MgHf2In3 (P4/mmm)

The starting structure is a calculated one from the Alexandria database (agm005790607).

How was it computed?
r2SCAN: meta-GGA DFT (VASP), gave the structure
PBEsol: plane-wave DFT (VASP), relaxed for itself
PET-OMAD-S: machine-learned potential, relaxed for itself
MS1: meta-GGA DFT (VASP), relaxed for itself

Computing times, on virtual CPUs of a shared Intel Xeon server
Method | k-points | One run
r2SCAN (VASP) | 11×11×3 | 2.3 min on 1 CPU
PBEsol (VASP) | 11×11×3 | 78 s on 1 CPU
LAK (VASP) | 11×11×3 | 6.7 min on 1 CPU
MS1 (VASP) | 11×11×3 | 2.2 min on 2 CPUs
PET-OMAD-S | n/a | under 1 s on 1 CPU
One run is the wall time to compute the 6-atom cell from scratch, at fixed geometry with those k-points, plus any analysis of its bands, orbitals and charges, which differs between methods.

MS1 is a meta-GGA “made simple”, with one fitted parameter. The density of states is a broadened average over interpolated bands, and can be 20% or more from the value at the Fermi level itself. The k-mesh alone can make changes of about 3% in the density of states, so its trend here is hardly resolved.

Where are the atoms?
{"space_group": "P4/mmm (No. 123)", "abc_angstrom": [3.126, 3.126, 13.259], "angles": [90, 90, 90], "sites": [["Mg", "1a", 0, 0, 0], ["In", "1d", 0.5, 0.5, 0.5], ["In", "2h", 0.5, 0.5, 0.1695], ["Hf", "2g", 0, 0, 0.3364]]}

What does the calculation predict?
Method | Formation energy (eV/atom) | Bulk modulus (GPa) | Density of states within 0.4 eV of E_F (states/eV per atom)
r2SCAN | −0.192 | n/a | 0.47
PBEsol | −0.170 | n/a | 0.53
PET-OMAD-S | −0.173 | 70 | n/a
MS1 | −0.211 | n/a | 0.51

What is known of its stability?
At 0 K, PET-OMAD-S finds no imaginary vibration in a supercell of 24 atoms.